Relaxed structures: K2CdHgCl6

Hydrostatic pressure was applied to K2CdHgCl6. The atoms and the lattice relaxed at each pressure.

K2CdHgCl6 (P4/mmm), at 1.5 GPa, relaxed in PBEsol (VASP):
{"group": "P4/mmm", "cell": {"a": 5.125, "c": 10.283}, "sites": [["Cd", "1d", 0.5, 0.5, 0.5], ["Cl", "2e", 0, 0.5, 0.5], ["Cl", "2f", 0, 0.5, 0], ["Cl", "2h", 0.5, 0.5, 0.2536], ["Hg", "1c", 0.5, 0.5, 0], ["K", "2g", 0, 0, 0.2549]]}

K2CdHgCl6 (P4/mmm), at 3 GPa, relaxed in PBEsol (VASP):
{"group": "P4/mmm", "cell": {"a": 5.07, "c": 10.168}, "sites": [["Cd", "1d", 0.5, 0.5, 0.5], ["Cl", "2e", 0, 0.5, 0.5], ["Cl", "2f", 0, 0.5, 0], ["Cl", "2h", 0.5, 0.5, 0.2534], ["Hg", "1c", 0.5, 0.5, 0], ["K", "2g", 0, 0, 0.2544]]}

K2CdHgCl6 (P4/mmm), at 4.5 GPa, relaxed in PBEsol (VASP):
{"group": "P4/mmm", "cell": {"a": 5.022, "c": 10.071}, "sites": [["Cd", "1d", 0.5, 0.5, 0.5], ["Cl", "2e", 0, 0.5, 0.5], ["Cl", "2f", 0, 0.5, 0], ["Cl", "2h", 0.5, 0.5, 0.2533], ["Hg", "1c", 0.5, 0.5, 0], ["K", "2g", 0, 0, 0.254]]}
